TiPdSi2 (P21/m)

The starting structure is that of TiSi (Pnma), with 1/2 of the Ti replaced by Pd in one ordered arrangement.

How was it computed?
Structure relaxed by PBEsol in the program GPAW.

Computing times, on virtual CPUs of a shared server
Method | k-points | One run
PBEsol (GPAW) | 7×10×5 | 2.2 min on 8 CPUs
One run is the wall time to compute the 8-atom cell from scratch, at fixed geometry with those k-points, plus any analysis of its bands, orbitals and charges, which differs between methods.

The density of states is a broadened average over interpolated bands, and can be 20% or more from the value at the Fermi level itself.

What does the calculation predict?
Property | PBEsol
Formation energy (eV/atom) | −0.551
Volume per atom (Å³) | 14.74
Density of states at E_F (states/eV per atom) | 0.34

It has no band gap in PBEsol, and the states at the Fermi level are mainly Ti d. The machine-learned potential MACE-MPA-0 has no result, as it relaxes the crystal to another structure.

Where are the atoms?
The crystal is monoclinic (P21/m). Its primitive cell in fractional coordinates:
a, b, c = 4.873, 3.513, 6.901 Å; α, β, γ = 90°, 86.53°, 90°
Si 0.8506 0.75 0.5411
Si 0.1494 0.25 0.4589
Si 0.3651 0.25 0.9358
Si 0.6349 0.75 0.0642
Ti 0.8767 0.25 0.8191
Ti 0.1233 0.75 0.1809
Pd 0.3793 0.75 0.6668
Pd 0.6207 0.25 0.3332